Monoclinic Sn3PbGe2Si2 from first principles

This crystal was built from Sn2GeSi (I212121; itself made from Si by substitution) by replacing 25% of the Sn by Pb in an ordered pattern.

The geometry is from r2SCAN (our DFT code, 500 eV cutoff) under symmetry constraints. Values from the machine-learned potential PET-OMAD-S follow a separate relaxation.

Computing times, on virtual CPUs of a shared AMD EPYC server
Method | k-points | One run
r2SCAN (our DFT code) | 9×9×9 | 3.4 min on 2 CPUs
r2SCAN (VASP) | 9×9×9 | not given
LAK (VASP) | 9×9×9 | not given
HISS (our DFT code) | 9×9×9 | 2 min on 16 CPUs
HSE06 (our DFT code) | 9×9×9 | 1.7 min on 16 CPUs
PET-OMAD-S | n/a | under 1 s on 1 CPU
One run is the wall time to compute the 8-atom cell from scratch, at fixed geometry with those k-points, plus any analysis of its bands, orbitals and charges, which differs between methods.

The density of states is a broadened average over interpolated bands, and can be 20% or more from the value at the Fermi level itself.

The crystal is monoclinic (C2). Its primitive cell in POSCAR format:
Sn3PbGe2Si2
1.0
-3.0488 3.0458 6.0789
3.0488 -3.0458 6.0789
3.0625 3.0594 -6.0789
Si Ge Pb Sn
2 2 1 3
Direct
0.3857 0.6357 0.75
0.1151 0.8651 0.25
0.7471 0.9658 0.2099
0.2559 0.5372 0.2901
0.8819 0.1319 0.75
0.0359 0.7434 0.7831
0.618 0.368 0.25
0.4603 0.2528 0.7169

Property | Method and value
Formation energy (eV/atom) | r2SCAN gives 0.139, PET-OMAD-S gives 0.133
Volume per atom (Å³) | r2SCAN gives 28.35, PET-OMAD-S gives 28.08
Bulk modulus (GPa) | PET-OMAD-S gives 51
Density of states within 0.4 eV of E_F (states/eV per atom) | r2SCAN gives 0.07

It has no band gap in r2SCAN.

At 0 K, PET-OMAD-S finds no imaginary vibration in a supercell of 64 atoms. In r2SCAN it is unstable against its elements.